Relaxed structures: InAlS2

Films of InAlS2 with (110) faces were cut to different thicknesses. Each has the bulk's composition, and bare surfaces. Indices refer to the conventional cell of the ordered crystal (C2/m). The in-plane lattice was held at the bulk's, and all atoms relaxed.

InAlS2 (C2/m), relaxed in PBEsol (our DFT code):
{"group": "C2/m", "cell": {"a": 10.345, "b": 5.792, "c": 6.595, "beta": 93.26}, "sites": [["Al", "4g", 0, 0.2535, 0], ["In", "4i", 0.2311, 0, 0.5513], ["S", "4i", 0.0056, 0, 0.7393], ["S", "4i", 0.1671, 0.5, 0.0373]]}

InAlS2 (C2/m), relaxed in LDA (CP2K):
{"group": "C2/m", "cell": {"a": 10.176, "b": 5.733, "c": 6.515, "beta": 93.05}, "sites": [["Al", "4g", 0, 0.254, 0], ["In", "4i", 0.2314, 0, 0.549], ["S", "4i", 0.004, 0, 0.7387], ["S", "4i", 0.1686, 0.5, 0.0347]]}

The (110) surface of InAlS2 (C2/m), 5.1 Å film, relaxed in PBEsol (our DFT code):
8
Lattice="6.5948 -0.0009 0 -0.2931 5.9206 0 0 0 16.3647" pbc="T T F"
In 2.166 2.765 6.128
S 0.611 0.214 6.607
S 4.757 3.037 7.542
Al 6.328 1.535 8.206
Al 6.276 4.642 8.158
S 1.252 3.141 8.823
S 5.691 0.042 9.758
In 3.843 3.412 10.237

The (110) surface of InAlS2 (C2/m), 5.1 Å film, relaxed in LDA (CP2K):
8
Lattice="6.5151 0.0105 0 -0.2793 5.834 0 0 0 16.3647" pbc="T T F"
In 2.13 2.756 6.163
S 0.639 0.211 6.629
S 4.709 3.008 7.526
Al 6.252 1.52 8.204
Al 6.21 4.589 8.161
S 1.239 3.09 8.839
S 5.588 0.053 9.736
In 3.818 3.342 10.202

The (110) surface of InAlS2 (C2/m), 10.1 Å film, relaxed in PBEsol (our DFT code):
16
Lattice="6.5948 -0.0009 0 -0.2931 5.9206 0 0 0 21.417" pbc="T T F"
S -0.015 0.509 6.184
In 2.315 1.142 7.09
Al 6.186 4.93 7.712
S 4.528 3.501 8.201
S 1.319 3.563 8.293
Al 6.202 2.608 9.397
In 3.075 5.468 9.511
S 6.48 0.393 9.735
S 6.124 2.952 11.682
In 2.642 3.798 11.906
Al 6.403 0.737 12.02
S 4.398 5.704 13.124
S 1.189 5.766 13.216
Al 6.125 4.335 13.705
In 3.695 2.204 14.327
S 6.024 2.837 15.233

The (110) surface of InAlS2 (C2/m), 10.1 Å film, relaxed in LDA (CP2K):
16
Lattice="6.5151 0.0105 0 -0.2793 5.834 0 0 0 21.417" pbc="T T F"
S -0.015 0.564 6.292
In 2.349 1.127 7.124
Al 6.136 4.86 7.74
S 4.485 3.444 8.188
S 1.328 3.49 8.307
Al 6.135 2.54 9.376
In 3.056 5.374 9.517
S 6.394 0.36 9.782
S 6.064 2.958 11.635
In 2.608 3.768 11.9
Al 6.323 0.778 12.041
S 4.335 5.652 13.11
S 1.179 5.698 13.229
Al 6.043 4.292 13.677
In 3.594 2.181 14.293
S 5.958 2.744 15.125

The (110) surface of InAlS2 (C2/m), 15.2 Å film, relaxed in PBEsol (our DFT code):
24
Lattice="6.5948 -0.0009 0 -0.2931 5.9206 0 0 0 26.4694" pbc="T T F"
S 0.105 0.593 6.168
In 2.277 1.188 7.381
Al 6.14 5.013 7.676
S 4.437 3.603 8.065
S 1.22 3.609 8.328
Al 6.037 2.699 9.39
In 3.041 5.36 9.639
S 6.292 0.469 9.71
S 5.908 3.222 11.575
Al 6.204 1.025 11.961
In 2.169 3.986 12.131
S 1.401 0.393 13.183
S 4.61 0.121 13.286
In 3.548 2.449 14.338
Al 6.108 5.409 14.509
S 6.404 3.212 14.895
S 6.313 0.044 16.759
In 2.676 1.075 16.83
Al 6.275 3.736 17.079
S 4.497 2.826 18.142
S 1.281 2.832 18.404
Al 6.172 1.421 18.793
In 3.44 5.247 19.088
S 5.612 5.842 20.301

The (110) surface of InAlS2 (C2/m), 15.2 Å film, relaxed in LDA (CP2K):
24
Lattice="6.5151 0.0105 0 -0.2793 5.834 0 0 0 26.4694" pbc="T T F"
S 0.097 0.621 6.248
In 2.298 1.18 7.391
Al 6.092 4.945 7.711
S 4.408 3.553 8.113
S 1.243 3.555 8.355
Al 6.003 2.667 9.424
In 3.018 5.311 9.645
S 6.225 0.461 9.752
S 5.912 3.216 11.582
Al 6.154 1.038 11.974
In 2.248 3.96 12.12
S 1.39 0.364 13.203
S 4.548 0.153 13.266
In 3.411 2.391 14.35
Al 6.02 5.324 14.495
S 6.262 3.146 14.887
S 6.228 0.067 16.717
In 2.641 1.04 16.825
Al 6.171 3.695 17.046
S 4.416 2.796 18.115
S 1.251 2.798 18.356
Al 6.082 1.417 18.759
In 3.361 5.171 19.078
S 5.562 5.73 20.222
